Relaxed structures: Ti2TaW3N6

One point defect at a time was put into Ti2TaW3N6: N vacancy (next to 2 Ti and 4 W); Ta-on-W antisite (site 2 of 2). The perfect cell has 24 atoms. Its lattice was held, and the atoms relaxed.

Ti2TaW3N6 (Pmm2), relaxed in r2SCAN (VASP):
{"group": "Pmm2", "cell": {"a": 2.881, "b": 8.435, "c": 4.983}, "sites": [["N", "1b", 0, 0.5, 0.331], ["N", "1d", 0.5, 0.5, 0.8307], ["N", "2g", 0, 0.1694, 0.3327], ["N", "2h", 0.5, 0.1664, 0.8351], ["Ta", "1c", 0.5, 0, 0.5027], ["Ti", "2g", 0, 0.3365, 0], ["W", "1a", 0, 0, 0.9968], ["W", "2h", 0.5, 0.3348, 0.5015]]}

Ti2TaW3N6 (Pmm2), relaxed in PBEsol (VASP):
{"group": "Pmm2", "cell": {"a": 2.865, "b": 8.383, "c": 4.955}, "sites": [["N", "1b", 0, 0.5, 0.3308], ["N", "1d", 0.5, 0.5, 0.8311], ["N", "2g", 0, 0.1699, 0.332], ["N", "2h", 0.5, 0.167, 0.8356], ["Ta", "1c", 0.5, 0, 0.5024], ["Ti", "2g", 0, 0.3365, 0.9997], ["W", "1a", 0, 0, 0.9974], ["W", "2h", 0.5, 0.3347, 0.5019]]}

A neutral N vacancy (next to 2 Ti and 4 W) in Ti2TaW3N6 (Pmm2), 24-atom cell, relaxed in r2SCAN (VASP):
{"group": "Amm2", "cell": {"a": 8.435, "b": 5.762, "c": 9.965}, "sites": [["N", "2b", 0.5, 0, 0.3346], ["N", "4c", 0.1681, 0, 0.3339], ["N", "4c", 0.1702, 0, 0.8327], ["N", "4e", 0.5, 0.2484, 0.0839], ["N", "8f", 0.1638, 0.2487, 0.5818], ["Ta", "4d", 0, 0.2494, 0.748], ["Ti", "4c", 0.3334, 0, 0.9997], ["Ti", "4c", 0.3376, 0, 0.5005], ["W", "2a", 0, 0, 0.0013], ["W", "2a", 0, 0, 0.5003], ["W", "8f", 0.3375, 0.2492, 0.2511]]}

A neutral N vacancy (next to 2 Ti and 4 W) in Ti2TaW3N6 (Pmm2), 24-atom cell, relaxed in PBEsol (VASP):
{"group": "Amm2", "cell": {"a": 8.383, "b": 5.73, "c": 9.91}, "sites": [["N", "2b", 0.5, 0, 0.3346], ["N", "4c", 0.1688, 0, 0.3341], ["N", "4c", 0.1718, 0, 0.8333], ["N", "4e", 0.5, 0.2488, 0.0836], ["N", "8f", 0.1648, 0.2489, 0.5819], ["Ta", "4d", 0, 0.2494, 0.7485], ["Ti", "4c", 0.3337, 0, 0.0002], ["Ti", "4c", 0.3374, 0, 0.5005], ["W", "2a", 0, 0, 0.0013], ["W", "2a", 0, 0, 0.5003], ["W", "8f", 0.3369, 0.2491, 0.2503]]}

A neutral Ta-on-W antisite (site 2 of 2) in Ti2TaW3N6 (Pmm2), 24-atom cell, relaxed in r2SCAN (VASP):
24
Lattice="-2.8811 0 -4.9825 2.8811 0 -4.9825 0 -8.4353 0" pbc="T T T"
N -0.003 -7.027 -8.311
N -0.003 -4.197 -8.317
N -0.004 -1.43 -8.31
W -1.441 -5.613 -7.463
Ta 1.441 -5.606 -7.47
W -1.441 -2.822 -7.472
W 1.441 -2.819 -7.467
Ta -1.441 -0.001 -7.461
Ta 1.441 -0.006 -7.459
N 1.441 -7.058 -5.801
N -1.441 -7.041 -5.801
N -1.441 -4.213 -5.823
N 1.441 -4.193 -5.818
N -1.441 -1.399 -5.804
N 1.441 -1.401 -5.798
Ti -2.874 -5.597 -4.985
Ti -0.008 -5.597 -4.985
Ti 0.004 -2.838 -4.979
Ti 2.877 -2.838 -4.979
W 0.003 -0.003 -5
N 0.003 -7.027 -3.328
N 0.003 -4.197 -3.334
N 0.004 -1.43 -3.327
W -0.003 -0.003 -0.018

A neutral Ta-on-W antisite (site 2 of 2) in Ti2TaW3N6 (Pmm2), 24-atom cell, relaxed in PBEsol (VASP):
24
Lattice="-2.865 0 -4.955 2.865 0 -4.955 0 -8.3832 0" pbc="T T T"
N -0.004 -6.978 -8.269
N -0.004 -4.172 -8.273
N -0.004 -1.425 -8.267
W -1.433 -5.579 -7.422
Ta 1.433 -5.573 -7.426
W -1.433 -2.804 -7.428
W 1.433 -2.802 -7.423
Ta -1.433 -0.001 -7.421
Ta 1.433 -0.005 -7.42
N -1.433 -6.99 -5.766
N 1.433 -7.008 -5.765
N -1.433 -4.188 -5.789
N 1.433 -4.167 -5.782
N -1.433 -1.396 -5.77
N 1.433 -1.398 -5.764
Ti -2.86 -5.562 -4.958
Ti -0.005 -5.562 -4.958
Ti 0.004 -2.82 -4.954
Ti 2.861 -2.82 -4.954
W 0.003 -0.003 -4.97
N 0.004 -6.978 -3.314
N 0.004 -4.172 -3.318
N 0.004 -1.425 -3.312
W -0.003 -0.003 -0.015
